Relaxed structures: WAs2

In WAs2, one As atom in 24 (6-fold site) was replaced by N or Br. All runs used one cell of 36 atoms, in which the atoms and the lattice relaxed.

WAs2 (C2/m), relaxed in r2SCAN+D3(BJ)-ATM:
{"group": "C2/m", "cell": {"a": 9.046, "b": 3.333, "c": 7.693, "beta": 119.43}, "sites": [["As", "4i", 0.0966, 0.5, 0.8928], ["As", "4i", 0.1448, 0, 0.5315], ["W", "4i", 0.1529, 0, 0.2016]]}

N substituting for As (6-fold site) in WAs2 (C2/m), 1 in 24, relaxed in r2SCAN:
36
Lattice="0.7337 4.9938 6.7139 0.7337 -4.9938 6.7139 9.0877 0 -0.0199" pbc="T T T"
As 3.292 0 0.672
W 0.765 0 1.116
As 1.347 -1.528 3.076
As 6.131 0 3.148
As 1.347 1.528 3.076
As 3.823 -1.613 3.518
As 3.823 1.613 3.518
N 8.335 0 4.419
W 4.649 -3.326 5.32
W 9.098 -1.51 5.298
W 9.098 1.51 5.298
W 4.649 3.326 5.32
W 4.62 0 5.37
As 2.034 -3.31 5.943
As 2.034 3.31 5.943
As 6.547 -1.688 6.016
As 2.061 0 6.028
As 6.547 1.688 6.016
As 8.569 -3.4 7.43
As 4.011 -1.681 7.41
As 4.011 1.681 7.41
As 8.569 3.4 7.43
As 8.546 0 7.512
W 5.918 -3.361 8.036
W 1.377 -1.688 8.01
W 1.377 1.688 8.01
W 5.918 3.361 8.036
W 5.931 0 8.052
As 6.714 -1.694 9.829
As 2.159 0 9.841
As 6.714 1.694 9.829
As 4.564 0 10.245
As 9.12 -1.745 10.253
As 9.12 1.745 10.253
W 9.881 0 12.025
As 7.298 0 12.635

N substituting for As (6-fold site) in WAs2 (C2/m), 1 in 24, relaxed in PBEsol:
36
Lattice="0.734 4.9143 6.6973 0.734 -4.9143 6.6973 9.054 0 -0.0158" pbc="T T T"
As 3.265 0 0.687
W 0.751 0 1.121
As 1.338 -1.499 3.077
As 1.338 1.499 3.077
As 6.16 0 3.17
As 3.81 -1.585 3.507
As 3.81 1.585 3.507
N 8.269 0 4.392
W 4.632 -3.274 5.312
W 9.069 -1.499 5.296
W 9.069 1.499 5.296
W 4.632 3.274 5.312
W 4.618 0 5.357
As 2.038 -3.258 5.908
As 2.038 3.258 5.908
As 6.538 -1.666 5.994
As 2.067 0 5.997
As 6.538 1.666 5.994
As 8.526 -3.34 7.423
As 3.987 -1.657 7.411
As 3.987 1.657 7.411
As 8.526 3.34 7.423
As 8.498 0 7.498
W 5.905 -3.31 8.02
W 1.375 -1.656 7.986
W 5.908 0 8.032
W 1.375 1.656 7.986
W 5.905 3.31 8.02
As 6.692 -1.665 9.814
As 2.156 0 9.816
As 6.692 1.665 9.814
As 9.091 -1.708 10.222
As 4.552 0 10.217
As 9.091 1.708 10.222
W 9.855 0 11.994
As 7.29 0 12.598

N substituting for As (6-fold site) in WAs2 (C2/m), 1 in 24, relaxed in r2SCAN+D3(BJ)-ATM:
36
Lattice="0.7294 4.9692 6.6939 0.7294 -4.9692 6.6939 9.0595 0 -0.0226" pbc="T T T"
As 3.281 0 0.674
W 0.763 0 1.115
As 1.344 -1.52 3.07
As 6.12 0 3.145
As 1.344 1.52 3.07
As 3.807 -1.606 3.505
As 3.807 1.606 3.505
N 8.294 0 4.394
W 4.631 -3.309 5.302
W 9.066 -1.506 5.279
W 4.606 0 5.349
W 9.066 1.506 5.279
W 4.631 3.309 5.302
As 2.027 -3.293 5.922
As 2.027 3.293 5.922
As 6.528 -1.681 5.996
As 2.053 0 6.004
As 6.528 1.681 5.996
As 8.537 -3.384 7.408
As 3.994 -1.673 7.389
As 3.994 1.673 7.389
As 8.537 3.384 7.408
As 8.514 0 7.485
W 5.901 -3.345 8.014
W 1.372 -1.679 7.986
W 5.912 0 8.028
W 1.372 1.679 7.986
W 5.901 3.345 8.014
As 6.692 -1.685 9.802
As 2.152 0 9.813
As 6.692 1.685 9.802
As 9.087 -1.735 10.216
As 4.545 0 10.211
As 9.087 1.735 10.216
W 9.846 0 11.986
As 7.273 0 12.593

N substituting for As (6-fold site) in WAs2 (C2/m), 1 in 24, relaxed in HSE06:
36
Lattice="0.7199 4.9366 6.6954 0.7199 -4.9366 6.6954 9.0423 0 -0.0336" pbc="T T T"
As 3.278 0 0.689
W 0.76 0 1.12
As 1.341 -1.51 3.081
As 6.111 0 3.149
As 1.341 1.51 3.081
As 3.789 -1.597 3.493
As 3.789 1.597 3.493
N 8.267 0 4.387
W 4.616 -3.287 5.288
W 9.036 -1.503 5.265
W 4.583 0 5.344
W 9.036 1.503 5.265
W 4.616 3.287 5.288
As 2.025 -3.282 5.928
As 2.025 3.282 5.928
As 6.511 -1.675 5.987
As 2.039 0 5.993
As 6.511 1.675 5.987
As 8.506 -3.368 7.402
As 3.976 -1.66 7.393
As 3.976 1.66 7.393
As 8.506 3.368 7.402
As 8.488 0 7.473
W 5.878 -3.313 8.015
W 1.364 -1.671 7.985
W 5.897 0 8.029
W 1.364 1.671 7.985
W 5.878 3.313 8.015
As 6.673 -1.672 9.807
As 2.138 0 9.817
As 6.673 1.672 9.807
As 9.056 -1.719 10.196
As 4.52 0 10.201
As 9.056 1.719 10.196
W 9.812 0 11.975
As 7.242 0 12.57

Br substituting for As (6-fold site) in WAs2 (C2/m), 1 in 24, relaxed in r2SCAN:
36
Lattice="0.8052 5.0734 6.6881 0.8052 -5.0734 6.6881 9.1587 0 0.0715" pbc="T T T"
As 3.281 0 0.739
W 0.639 0 1.401
As 1.538 -1.747 3.145
As 5.865 0 3.072
As 1.538 1.747 3.145
As 3.91 -1.724 3.605
As 3.91 1.724 3.605
Br 8.437 0 3.767
W 4.759 -3.41 5.373
W 4.738 0 5.387
W 4.759 3.41 5.373
W 9.393 -1.802 5.467
W 9.393 1.802 5.467
As 2.122 -3.429 6.011
As 6.663 -1.703 6.014
As 2.072 0 5.972
As 6.663 1.703 6.014
As 2.122 3.429 6.011
As 4.09 -1.687 7.41
As 8.707 0 7.391
As 4.09 1.687 7.41
As 8.68 -3.405 7.476
As 8.68 3.405 7.476
W 5.978 -3.364 8.043
W 1.455 -1.752 8.029
W 6.011 0 8.038
W 1.455 1.752 8.029
W 5.978 3.364 8.043
As 6.872 -1.674 9.827
As 2.276 0 9.767
As 6.872 1.674 9.827
As 9.293 -1.684 10.32
As 4.699 0 10.256
As 9.293 1.684 10.32
W 10.142 0 12.117
As 7.475 0 12.707

Br substituting for As (6-fold site) in WAs2 (C2/m), 1 in 24, relaxed in r2SCAN+D3(BJ)-ATM:
36
Lattice="0.8024 5.0464 6.6736 0.8024 -5.0464 6.6736 9.1257 0 0.0715" pbc="T T T"
As 3.267 0 0.738
W 0.633 0 1.397
As 1.531 -1.735 3.139
As 5.844 0 3.069
As 1.531 1.735 3.139
As 3.893 -1.715 3.595
As 3.893 1.715 3.595
Br 8.396 0 3.74
W 4.741 -3.389 5.36
W 4.724 0 5.374
W 4.741 3.389 5.36
W 9.356 -1.783 5.453
W 9.356 1.783 5.453
As 2.116 -3.408 5.996
As 6.644 -1.694 5.996
As 2.073 0 5.958
As 6.644 1.694 5.996
As 2.116 3.408 5.996
As 4.073 -1.677 7.399
As 8.67 0 7.383
As 4.073 1.677 7.399
As 8.644 -3.385 7.461
As 8.644 3.385 7.461
W 5.961 -3.344 8.028
W 1.449 -1.737 8.012
W 5.992 0 8.024
W 1.449 1.737 8.012
W 5.961 3.344 8.028
As 6.851 -1.666 9.81
As 2.272 0 9.754
As 6.851 1.666 9.81
As 4.681 0 10.235
As 9.259 -1.674 10.297
As 9.259 1.674 10.297
W 10.106 0 12.091
As 7.451 0 12.679

Br substituting for As (6-fold site) in WAs2 (C2/m), 1 in 24, relaxed in HSE06:
36
Lattice="0.7563 5.0053 6.6906 0.7563 -5.0053 6.6906 9.0819 0 0.0137" pbc="T T T"
As 3.245 0 0.735
W 0.623 0 1.412
As 5.806 0 3.071
As 1.504 -1.72 3.151
As 1.504 1.72 3.151
As 3.847 -1.704 3.57
As 3.847 1.704 3.57
Br 8.343 0 3.665
W 4.683 -3.364 5.34
W 4.672 0 5.344
W 4.683 3.364 5.34
W 9.267 -1.76 5.389
W 9.267 1.76 5.389
As 2.065 -3.373 5.989
As 6.574 -1.682 5.957
As 2.033 0 5.965
As 6.574 1.682 5.957
As 2.065 3.373 5.989
As 8.556 -3.35 7.43
As 4.01 -1.663 7.423
As 8.575 0 7.361
As 4.01 1.663 7.423
As 8.556 3.35 7.43
W 5.894 -3.328 8.035
W 1.391 -1.721 8.034
W 5.915 0 8.029
W 1.391 1.721 8.034
W 5.894 3.328 8.035
As 6.758 -1.649 9.821
As 2.199 0 9.79
As 6.758 1.649 9.821
As 4.587 0 10.229
As 9.145 -1.658 10.254
As 9.145 1.658 10.254
W 9.976 0 12.059
As 7.34 0 12.662
